Relaxed structures: CdGa2SnO6

In CdGa2SnO6, every Sn atom was replaced by Si, Ge or Hf. Each began in the structure of CdGa2SnO6, and the atoms and the lattice relaxed within its symmetry.

CdGa2SnO6 (P-3m1), relaxed in r2SCAN+D3(BJ) (doubtful):
{"group": "P-3m1", "cell": {"a": 3.208, "c": 13.515}, "sites": [["Cd", "1a", 0, 0, 0], ["Ga", "2d", "1/3", "2/3", 0.2273], ["O", "2c", 0, 0, 0.2683], ["O", "2d", "1/3", "2/3", 0.096], ["O", "2d", "1/3", "2/3", 0.4287], ["Sn", "1b", 0, 0, 0.5]]}

CdGa2SnO6 (P-3m1), relaxed in rVV10:
{"group": "P-3m1", "cell": {"a": 3.287, "c": 13.55}, "sites": [["Cd", "1a", 0, 0, 0], ["Ga", "2d", "1/3", "2/3", 0.2294], ["O", "2c", 0, 0, 0.2699], ["O", "2d", "1/3", "2/3", 0.0956], ["O", "2d", "1/3", "2/3", 0.4275], ["Sn", "1b", 0, 0, 0.5]]}

CdGa2SiO6 (P-3m1), relaxed in r2SCAN+D3(BJ) (doubtful):
{"group": "P-3m1", "cell": {"a": 2.987, "c": 14.424}, "sites": [["Cd", "1a", 0, 0, 0], ["Ga", "2d", "1/3", "2/3", 0.2207], ["O", "2c", 0, 0, 0.2689], ["O", "2d", "1/3", "2/3", 0.0982], ["O", "2d", "1/3", "2/3", 0.4437], ["Si", "1b", 0, 0, 0.5]]}

CdGa2SiO6 (P-3m1), relaxed in rVV10:
{"group": "P-3m1", "cell": {"a": 3.053, "c": 14.48}, "sites": [["Cd", "1a", 0, 0, 0], ["Ga", "2d", "1/3", "2/3", 0.2228], ["O", "2c", 0, 0, 0.2715], ["O", "2d", "1/3", "2/3", 0.0985], ["O", "2d", "1/3", "2/3", 0.4434], ["Si", "1b", 0, 0, 0.5]]}

CdGa2GeO6 (P-3m1), relaxed in r2SCAN+D3(BJ):
{"group": "P-3m1", "cell": {"a": 3.065, "c": 14.202}, "sites": [["Cd", "1a", 0, 0, 0], ["Ga", "2d", "1/3", "2/3", 0.2215], ["Ge", "1b", 0, 0, 0.5], ["O", "2c", 0, 0, 0.2668], ["O", "2d", "1/3", "2/3", 0.0969], ["O", "2d", "1/3", "2/3", 0.4378]]}

CdGa2GeO6 (P-3m1), relaxed in rVV10:
{"group": "P-3m1", "cell": {"a": 3.147, "c": 14.172}, "sites": [["Cd", "1a", 0, 0, 0], ["Ga", "2d", "1/3", "2/3", 0.2245], ["Ge", "1b", 0, 0, 0.5], ["O", "2c", 0, 0, 0.2689], ["O", "2d", "1/3", "2/3", 0.0968], ["O", "2d", "1/3", "2/3", 0.436]]}

CdGa2HfO6 (P-3m1), relaxed in r2SCAN+D3(BJ):
{"group": "P-3m1", "cell": {"a": 3.415, "c": 11.542}, "sites": [["Cd", "1a", 0, 0, 0], ["Ga", "2d", "1/3", "2/3", 0.256], ["Hf", "1b", 0, 0, 0.5], ["O", "2c", 0, 0, 0.2951], ["O", "2d", "1/3", "2/3", 0.1026], ["O", "2d", "1/3", "2/3", 0.4313]]}

CdGa2HfO6 (P-3m1), relaxed in rVV10:
{"group": "P-3m1", "cell": {"a": 3.472, "c": 11.76}, "sites": [["Cd", "1a", 0, 0, 0], ["Ga", "2d", "1/3", "2/3", 0.2553], ["Hf", "1b", 0, 0, 0.5], ["O", "2c", 0, 0, 0.2955], ["O", "2d", "1/3", "2/3", 0.1018], ["O", "2d", "1/3", "2/3", 0.4318]]}

CdGa2GeO6 (P-3m1), held on the lattice of CdGa2SnO6, relaxed in r2SCAN+D3(BJ) (doubtful):
{"group": "P-3m1", "cell": {"a": 3.209, "c": 13.511}, "sites": [["Cd", "1a", 0, 0, 0], ["Ga", "2d", "1/3", "2/3", 0.2283], ["Ge", "1b", 0, 0, 0.5], ["O", "2c", 0, 0, 0.2684], ["O", "2d", "1/3", "2/3", 0.0963], ["O", "2d", "1/3", "2/3", 0.4378]]}

CdGa2GeO6 (P-3m1), held on the lattice of CdGa2SnO6, relaxed in rVV10:
{"group": "P-3m1", "cell": {"a": 3.286, "c": 13.556}, "sites": [["Cd", "1a", 0, 0, 0], ["Ga", "2d", "1/3", "2/3", 0.2309], ["Ge", "1b", 0, 0, 0.5], ["O", "2c", 0, 0, 0.2692], ["O", "2d", "1/3", "2/3", 0.0959], ["O", "2d", "1/3", "2/3", 0.4357]]}
